Ag4Fe2O5 (Fddd)

The starting structure is that of Na4Mn2O5 (Fddd), with Mn replaced by Fe, and Na replaced by Ag.

VASP relaxed the atoms and the lattice in PBE+U, with PBE PAW potentials (O, Fe_pv, Ag), a 520 eV cutoff, Gaussian smearing of 0.05 eV, U = 5.3 eV on Fe d and 5×5×5 k-points along the computed cell's own vectors. r2SCAN was run once at that geometry, with no U, from the same starting spins. The spins are collinear and spin–orbit coupling is left out, so no moment has an orbital part. An atom's moment is the part within a sphere round it, so the atoms' moments needn't add up to the cell's. In a test, such moments on V to Ni lay typically 0.2 to 0.4 μB from measured ordered moments. In a test, a search of spin orders like the one below ended with antiparallel spins for three in four known antiferromagnets, and with parallel ones for seven in eight ferromagnets.

Computing times, on virtual CPUs of a shared server
Method | k-points | Work | Runs | Total CPU time
PBE+U (VASP) | 5×5×5 | 1 cell of 22 atoms, relaxed | 8 | 8.3 h
r2SCAN (VASP) | 5×5×5 | 1 cell of 22 atoms, fixed geometry | 1 | 1.7 h
A total includes any relaxation, mostly from another method's geometry, and further runs for band edges, spin states, other properties or references, whose cells and meshes can differ.

A machine-learned potential finds that the relaxed structure, once disturbed, distorts and gains about 34 meV per atom or more. In a metal, r2SCAN tends to overstate moments. The PBE+U formation energy is against the pure elements, each relaxed by the same method but with no U on Fe. It includes the fitted corrections of Wang et al. (2021) that the Materials Project uses: −0.687 eV for each O and −2.256 eV for each Fe. In a test on known compounds, such values lay typically 0.05 eV per atom from measured enthalpies, and over 0.18 in one case of ten. It doesn't show whether the crystal is stable against other compounds.

The crystal is orthorhombic (Fddd). Its 22-atom cell in POSCAR format:
Ag4Fe2O5
1.0
2.9548 4.5608 0
-2.9548 4.5608 0
2.9548 0 11.2853
O Fe Ag
10 4 8
Direct
0.25 0.25 0.5
0.1927 0.8073 0.6146
0.9417 0.5583 0.1167
0.5583 0.9417 0.8833
0.3083 0.6917 0.3833
0.6917 0.3083 0.6167
0.8073 0.1927 0.3854
0.0573 0.4427 0.8854
0 0 0
0.4427 0.0573 0.1146
0.4579 0.4579 0.5
0.2079 0.2079 0
0.7921 0.7921 0
0.0421 0.0421 0.5
0.8404 0.1636 0.808
0.8984 0.6055 0.692
0.1636 0.8404 0.192
0.3516 0.6445 0.808
0.4096 0.0864 0.692
0.6055 0.8984 0.308
0.0864 0.4096 0.308
0.6445 0.3516 0.192

Spin moments in μB, in the same order of atoms:
PBE+U: 0.00 0.00 0.00 0.00 0.00 0.00 0.00 0.00 0.00 0.00 4.20 4.20 −4.20 −4.20 0.01 0.01 0.01 −0.01 −0.01 0.01 −0.01 −0.01
r2SCAN: 0.00 0.00 0.00 0.00 0.00 0.00 0.00 0.00 0.00 0.00 3.96 3.96 −3.96 −3.96 0.01 0.01 0.01 −0.01 −0.01 0.01 −0.01 −0.01

Property | Method and value
Net spin moment of the 22-atom cell | PBE+U gives 0.00 μB, r2SCAN gives 0.00 μB
Formation energy | PBE+U gives −0.807 eV/atom
Volume | PBE+U gives 13.83 Å³ per atom

In PBE+U the state given has antiparallel spins that cancel, and no gap or one of under 0.1 eV. Its spins started with sizes of 5 μB on Fe. The crystal was first relaxed from a start with parallel spins, and two other patterns of signs were then tried at that geometry. The lower lay 77 meV per atom of Fe below the first state, so it was relaxed in its turn and is the one given. The first had parallel spins, with a net moment of 19.93 μB for this cell. An order that wasn't tried may lie lower. The relaxation kept the symmetry of the atoms and their starting spins. Any distortions of under 0.02 Å were then averaged out.